Relaxed structures: Ga3Al3As4Sb2

One point defect at a time was put into Ga3Al3As4Sb2: Ga-on-Al antisite (site 3 of 3); As-on-Sb antisite (next to 3 Al and 1 Ga); Sb interstitial. The perfect cell has 48 atoms. Its lattice was held, and the atoms relaxed.

Ga3Al3As4Sb2 (P3m1), relaxed in PBEsol:
{"group": "P3m1", "cell": {"a": 4.121, "c": 20.25}, "sites": [["Al", "1a", 0, 0, 0.8378], ["Al", "1b", "1/3", "2/3", 0.178], ["Al", "1b", "1/3", "2/3", 0.6556], ["As", "1a", 0, 0, 0.4583], ["As", "1a", 0, 0, 0.959], ["As", "1b", "1/3", "2/3", 0.2991], ["As", "1c", "2/3", "1/3", 0.6181], ["Ga", "1a", 0, 0, 0.3372], ["Ga", "1c", "2/3", "1/3", 0.4964], ["Ga", "1c", "2/3", "1/3", 0.9967], ["Sb", "1b", "1/3", "2/3", 0.7868], ["Sb", "1c", "2/3", "1/3", 0.127]]}

A neutral Ga-on-Al antisite (site 3 of 3) in Ga3Al3As4Sb2 (P3m1), 48-atom cell, relaxed in PBEsol:
{"group": "P3m1", "cell": {"a": 8.242, "c": 20.25}, "sites": [["Al", "1a", 0, 0, 0.3443], ["Al", "1b", "1/3", "2/3", 0.162], ["Al", "3d", 0.3333, 0.1666, 0.1622], ["Al", "3d", 0.5, 0.0001, 0.3443], ["Al", "3d", 0.5004, 0.0008, 0.8217], ["As", "1a", 0, 0, 0.7022], ["As", "1b", "1/3", "2/3", 0.0408], ["As", "1b", "1/3", "2/3", 0.5417], ["As", "1c", "2/3", "1/3", 0.3821], ["As", "3d", 0.1667, 0.3334, 0.3819], ["As", "3d", 0.3329, 0.1665, 0.5419], ["As", "3d", 0.3331, 0.1666, 0.041], ["As", "3d", 0.5001, 0.0001, 0.7007], ["Ga", "1a", 0, 0, 0.8233], ["Ga", "1b", "1/3", "2/3", 0.6628], ["Ga", "1c", "2/3", "1/3", 0.0036], ["Ga", "1c", "2/3", "1/3", 0.504], ["Ga", "3d", 0.1666, 0.3332, 0.0031], ["Ga", "3d", 0.1666, 0.3333, 0.5036], ["Ga", "3d", 0.3324, 0.1662, 0.6631], ["Sb", "1a", 0, 0, 0.2131], ["Sb", "1c", "2/3", "1/3", 0.8732], ["Sb", "3d", 0, 0.5, 0.2131], ["Sb", "3d", 0.1667, 0.3335, 0.8726]]}

A neutral As-on-Sb antisite (next to 3 Al and 1 Ga) in Ga3Al3As4Sb2 (P3m1), 48-atom cell, relaxed in PBEsol:
{"group": "P3m1", "cell": {"a": 8.242, "c": 20.25}, "sites": [["Al", "1a", 0, 0, 0.1611], ["Al", "1c", "2/3", "1/3", 0.3435], ["Al", "1c", "2/3", "1/3", 0.8226], ["Al", "3d", 0.0023, 0.5011, 0.16], ["Al", "3d", 0.1666, 0.3333, 0.3444], ["Al", "3d", 0.1745, 0.349, 0.8254], ["As", "1a", 0, 0, 0.0401], ["As", "1a", 0, 0, 0.5445], ["As", "1b", "1/3", "2/3", 0.3821], ["As", "1b", "1/3", "2/3", 0.8719], ["As", "1c", "2/3", "1/3", 0.7013], ["As", "3d", 0.0003, 0.5001, 0.5424], ["As", "3d", 0.0028, 0.5014, 0.0385], ["As", "3d", 0.1682, 0.3364, 0.7036], ["As", "3d", 0.3334, 0.1667, 0.3822], ["Ga", "1a", 0, 0, 0.667], ["Ga", "1b", "1/3", "2/3", 0.504], ["Ga", "1b", "1/3", "2/3", 0.9959], ["Ga", "3d", 0.0006, 0.5003, 0.6637], ["Ga", "3d", 0.3327, 0.1664, 0.5046], ["Ga", "3d", 0.334, 0.167, 0.002], ["Sb", "1c", "2/3", "1/3", 0.2108], ["Sb", "3d", 0.1667, 0.3334, 0.2128], ["Sb", "3d", 0.332, 0.166, 0.8721]]}

A neutral Sb interstitial in Ga3Al3As4Sb2 (P3m1), 48-atom cell, relaxed in PBEsol:
49
Lattice="8.2421 0 0 -4.1211 7.1379 0 0 0 20.2497" pbc="T T T"
Ga 0.054 7.104 0.038
Ga 4.112 7.045 0.09
As 0.062 2.39 0.622
As 4.222 2.396 0.654
As -2.011 5.936 0.848
As 2.024 5.882 0.939
Al 1.331 3.224 2.642
Al 3.827 2.808 3.017
Sb -0.099 0.738 3.113
Al -2.007 5.808 3.311
Al 1.639 5.96 3.478
Sb 5.704 1.364 4.374
Sb 2.422 1.038 4.508
Sb -0.224 4.304 4.48
Sb 3.967 5.006 4.468
Al 6.12 1.244 7.035
Al 2.032 1.197 7.142
Al -0.005 4.77 7.096
Al 4.117 4.79 7.113
As 4.109 0.012 7.82
As 8.177 0.047 7.779
As -2.072 3.598 7.834
As 2.055 3.589 7.82
Ga 4.111 0.011 10.283
Ga 8.205 0.052 10.254
Ga 2.043 3.589 10.29
Ga 6.149 3.594 10.297
As -0.024 2.413 11.015
As 4.098 2.389 11.011
As -2.095 5.987 10.965
As 2.052 5.972 10.995
Ga -2.078 5.983 13.406
Ga 2.057 5.976 13.438
Ga -0.01 2.398 13.464
Ga 4.106 2.388 13.459
As -0.015 4.798 14.144
As 2.045 1.198 14.21
As 6.173 1.206 14.209
As 4.122 4.784 14.151
Al -0.007 4.825 16.574
Al 4.157 4.795 16.578
Al 2.026 1.176 16.655
Al 6.18 1.189 16.653
Sb 2.066 3.61 17.507
Sb -2.032 3.597 17.586
Sb 4.107 0.025 17.67
Sb 4.098 7.123 17.694
Ga 2.175 3.598 20.108
Ga -1.996 3.623 20.196
